Relaxed structures: In4GaAsSb4

Films of In4GaAsSb4 were cut with (010) or (100) faces. Each has the bulk's composition, and bare surfaces. Indices refer to the conventional cell of the ordered crystal (Imm2). On the tetragonal axes of the simpler crystal in which Ga and In aren't told apart, (010) is of the type {100} and (100) is of the type {100}. The in-plane lattice was held at the bulk's, and all atoms relaxed.

In4GaAsSb4 (Imm2), relaxed in r2SCAN+D4:
{"group": "Imm2", "cell": {"a": 4.498, "b": 4.499, "c": 31.794}, "sites": [["As", "2a", 0, 0, 0.5526], ["Ga", "2b", 0, 0.5, 0.1972], ["In", "2b", 0, 0.5, 0.0068], ["In", "2b", 0, 0.5, 0.4015], ["In", "2b", 0, 0.5, 0.5984], ["In", "2b", 0, 0.5, 0.7962], ["Sb", "2a", 0, 0, 0.1512], ["Sb", "2a", 0, 0, 0.3488], ["Sb", "2a", 0, 0, 0.7433], ["Sb", "2a", 0, 0, 0.9541]]}

The (010) surface of In4GaAsSb4 (Imm2), 9.0 Å film, relaxed in r2SCAN:
40
Lattice="31.9175 0 0 0 4.5158 0 0 0 19.746" pbc="T T F"
Sb 7.878 0 5.933
As 1.466 0 6.049
Sb 14.811 0 6.206
Sb 26.761 0 6.276
Sb 20.762 0 6.572
In 2.732 2.258 6.684
In 9.281 2.258 6.812
In 28.215 2.258 7.071
In 16.057 2.258 7.303
Ga 21.933 2.258 7.434
Ga 6.498 0 8.217
In 0.232 0 8.395
Sb 5.003 2.258 8.35
In 13.115 0 8.487
Sb 11.404 2.258 8.637
Sb 30.473 2.258 8.734
In 25.56 0 8.857
In 19.321 0 9.034
As 17.842 2.258 9.213
Sb 23.874 2.258 9.224
As 1.883 0 10.533
Sb 7.915 0 10.522
In 3.362 2.258 10.712
In 9.601 2.258 10.889
Sb 14.514 0 11.012
Sb 27.363 0 11.109
In 29.073 2.258 11.259
Sb 20.961 0 11.396
In 16.19 2.258 11.351
Ga 22.457 2.258 11.529
Ga 5.974 0 12.312
In 0.098 0 12.443
In 12.256 0 12.675
In 25.24 0 12.934
In 18.691 0 13.062
Sb 4.803 2.258 13.174
Sb 10.802 2.258 13.47
Sb 30.769 2.258 13.54
As 17.424 2.258 13.697
Sb 23.837 2.258 13.813

The (010) surface of In4GaAsSb4 (Imm2), 9.0 Å film, relaxed in PBEsol:
40
Lattice="31.7042 0 0 0 4.4972 0 0 0 19.746" pbc="T T F"
Sb 7.923 0 5.798
As 1.382 0 5.933
Sb 14.845 0 6.271
Sb 26.439 0 6.384
In 2.652 2.249 6.578
In 9.285 2.249 6.743
Sb 20.598 0 6.755
In 27.911 2.249 7.147
In 16.032 2.249 7.431
Ga 21.764 2.249 7.623
Ga 6.468 0 8.022
Sb 4.979 2.249 8.148
In 0.182 0 8.288
In 13.089 0 8.486
Sb 11.383 2.249 8.58
Sb 30.233 2.249 8.698
In 25.362 0 9.005
In 19.22 0 9.236
As 17.747 2.249 9.393
Sb 23.695 2.249 9.412
Sb 7.843 0 10.334
As 1.895 0 10.353
In 3.368 2.249 10.51
In 9.51 2.249 10.741
Sb 14.381 0 11.048
Sb 27.235 0 11.166
In 28.941 2.249 11.26
In 16.034 2.249 11.458
Sb 20.831 0 11.598
Ga 22.32 2.249 11.724
Ga 5.912 0 12.123
In 0.18 0 12.315
In 12.059 0 12.599
In 25.137 0 13.003
Sb 4.746 2.249 12.991
In 18.504 0 13.168
Sb 10.587 2.249 13.362
Sb 30.697 2.249 13.475
As 17.234 2.249 13.813
Sb 23.775 2.249 13.948

The (100) surface of In4GaAsSb4 (Imm2), 9.0 Å film, relaxed in r2SCAN:
40
Lattice="4.5158 0 0 0 31.9175 0 0 0 19.7459" pbc="T T F"
Sb 0 11.147 6.017
Sb 0 23.751 6.188
Sb 0 30.523 6.174
Sb 0 4.787 6.31
As 0 17.719 6.278
In 2.258 9.771 6.939
In 2.258 16.471 6.946
Ga 2.258 22.588 7.058
In 2.258 29.122 7.063
In 2.258 3.405 7.224
In 0 12.581 8.473
Ga 0 6.159 8.598
In 0 18.973 8.615
In 0 25.262 8.608
Sb 2.258 14.276 8.705
In 0 31.882 8.678
Sb 2.258 7.654 8.779
As 2.258 1.434 8.938
Sb 2.258 20.668 8.867
Sb 2.258 26.961 8.854
As 0 17.393 10.808
Sb 0 4.709 10.879
Sb 0 11.002 10.892
Sb 0 23.613 10.967
Sb 0 30.235 11.041
In 2.258 3.014 11.13
In 2.258 9.303 11.138
In 2.258 15.923 11.068
Ga 2.258 22.118 11.148
In 2.258 28.54 11.272
In 0 19.364 12.521
Ga 0 6.629 12.688
In 0 13.163 12.683
In 0 0.512 12.8
In 0 25.73 12.807
Sb 2.258 20.746 13.436
As 2.258 1.761 13.468
Sb 2.258 7.792 13.558
Sb 2.258 14.564 13.572
Sb 2.258 27.106 13.729

The (100) surface of In4GaAsSb4 (Imm2), 9.0 Å film, relaxed in PBEsol:
40
Lattice="4.4973 0 0 0 31.7042 0 0 0 19.7459" pbc="T T F"
Sb 0 11.079 6.037
Sb 0 23.592 6.185
Sb 0 30.317 6.174
Sb 0 4.763 6.314
As 0 17.599 6.289
In 2.249 9.722 6.986
In 2.249 16.362 6.989
Ga 2.249 22.443 7.076
In 2.249 28.934 7.089
In 2.249 3.401 7.258
In 0 12.489 8.488
Ga 0 6.119 8.598
In 0 18.84 8.623
In 0 25.086 8.597
Sb 2.249 14.172 8.733
In 0 31.662 8.667
Sb 2.249 7.602 8.804
As 2.249 1.416 8.943
Sb 2.249 20.525 8.882
Sb 2.249 26.771 8.86
As 0 17.268 10.803
Sb 0 4.673 10.864
Sb 0 10.919 10.886
Sb 0 23.454 10.942
Sb 0 30.024 11.013
In 2.249 2.988 11.123
In 2.249 9.234 11.149
In 2.249 15.81 11.078
Ga 2.249 21.971 11.148
In 2.249 28.341 11.258
In 0 19.254 12.488
Ga 0 6.591 12.67
In 0 13.082 12.657
In 0 0.51 12.757
In 0 25.574 12.76
Sb 2.249 20.615 13.432
As 2.249 1.747 13.457
Sb 2.249 7.74 13.561
Sb 2.249 14.465 13.572
Sb 2.249 26.931 13.709

The (100) surface of In4GaAsSb4 (Imm2), 9.0 Å film, relaxed in r2SCAN+D4:
40
Lattice="4.4988 0 0 0 31.7882 0 0 0 19.7459" pbc="T T F"
Sb 0 11.102 6.006
Sb 0 23.66 6.19
Sb 0 30.405 6.181
Sb 0 4.765 6.307
As 0 17.657 6.269
In 2.249 9.727 6.938
In 2.249 16.407 6.943
Ga 2.249 22.499 7.066
In 2.249 29.004 7.077
In 2.249 3.386 7.232
In 0 12.526 8.461
Ga 0 6.13 8.593
In 0 18.897 8.61
In 0 25.157 8.613
Sb 2.249 14.219 8.701
In 0 31.749 8.685
Sb 2.249 7.621 8.78
Sb 2.249 20.586 8.875
Sb 2.249 26.852 8.87
As 2.249 1.427 8.951
As 0 17.321 10.795
Sb 0 4.692 10.871
Sb 0 10.957 10.876
Sb 0 23.515 10.965
Sb 0 30.113 11.045
In 2.249 3.002 11.136
In 2.249 9.263 11.133
In 2.249 15.855 11.06
Ga 2.249 22.025 11.153
In 2.249 28.42 11.285
In 0 19.28 12.514
Ga 0 6.604 12.68
In 0 13.11 12.668
In 0 0.513 12.803
In 0 25.621 12.808
Sb 2.249 20.659 13.439
As 2.249 1.763 13.476
Sb 2.249 7.766 13.556
Sb 2.249 14.511 13.565
Sb 2.249 26.996 13.74
